Computed properties of Fe4Pd3Pt (C222)

This crystal was built from FePt (I41/amd) by replacing 75% of the Pt by Pd in an ordered pattern.

Method
The geometry is from r2SCAN (500 eV cutoff) under symmetry constraints. Values from PBEsol and the machine-learned potential SevenNet-l3i5 follow a separate relaxation.

Computing times, on virtual CPUs of a shared AMD EPYC server
Method | k-points | One run
r2SCAN | 8×8×7 | 4 min on 1 CPU
PBEsol | 8×8×7 | 2.5 min on 1 CPU
SevenNet-l3i5 | n/a | under 1 s on 1 CPU
PBEsol+DMFT (w2dynamics) | 8×8×6 | not given
One run is the wall time to compute the 8-atom cell from scratch, at fixed geometry with those k-points, plus any analysis of its bands, orbitals and charges, which differs between methods. DMFT's k-points and times are for primitive cells, which can have fewer atoms, and one run covers its bands and all the iterations of its loop.

r2SCAN tends to overstate a metal's moments. Bulk Fe4Pd3Pt was computed with parallel spins. At its relaxed geometry under PBEsol, the lower of two antiparallel starts ends about 75 meV per magnetic atom higher, and no other order was tried.

Structure
The crystal is orthorhombic (C222). Its primitive cell in POSCAR format:
Fe4Pd3Pt
1.0
-1.8797 1.8797 3.9064
1.8797 -1.8797 3.9064
3.7602 3.7602 0
Fe Pd Pt
4 3 1
Direct
0 0.5 0.25
0.5 0 0.75
0.5 0.5 0.0041
0 0 0.4959
0 0 0.996
0.5 0.5 0.504
0 0.5 0.75
0.5 0 0.25

Properties
Property | Method and value
Formation energy (eV/atom) | r2SCAN gives −0.136, PBEsol gives −0.031, SevenNet-l3i5 gives −0.058
Spin moment per atom (μB) | r2SCAN gives 1.76, PBEsol gives 1.63
Volume per atom (Å³) | r2SCAN gives 13.80, PBEsol gives 13.29, SevenNet-l3i5 gives 13.84
Bulk modulus (GPa) | PBEsol gives 203

It has no band gap in r2SCAN, and the states at the Fermi level are mainly Fe d. Dynamical mean-field theory (PBEsol+DMFT in w2dynamics; U = 6.6 eV and J = 0.82 eV on Fe d; U = 5.1 eV and J = 0.7 eV on Pd d) describes the paramagnet at 600 K. Such results depend on U and J. The paramagnet is a metal whose carriers scatter strongly off the large moments of Fe, so no mass enhancement is given. It has unscreened d moments of up to 2.8 μB.

Stability
At 0 K, r2SCAN finds it unstable, with imaginary vibration at the zone centre (down to 107i cm⁻¹), though PBEsol finds no imaginary vibration at the zone centre. Its r2SCAN energy of mixing from FePt and FePd in the I41/amd structure is −11 meV/atom.